Relaxed structures: Ba2HfNbO6

In Ba2HfNbO6, every Ba atom was replaced by Mg, Sr or Pb. Each began in the structure of Ba2HfNbO6, and the atoms and the lattice relaxed within its symmetry.

Sr2HfNbO6 (P4/mmm), held on the lattice of Ba2HfNbO6, relaxed in PBEsol:
{"group": "P4/mmm", "cell": {"a": 4.112, "c": 8.247}, "sites": [["Hf", "1a", 0, 0, 0], ["Nb", "1b", 0, 0, 0.5], ["O", "2e", 0, 0.5, 0.5], ["O", "2f", 0, 0.5, 0], ["O", "2g", 0, 0, 0.2536], ["Sr", "2h", 0.5, 0.5, 0.252]]}
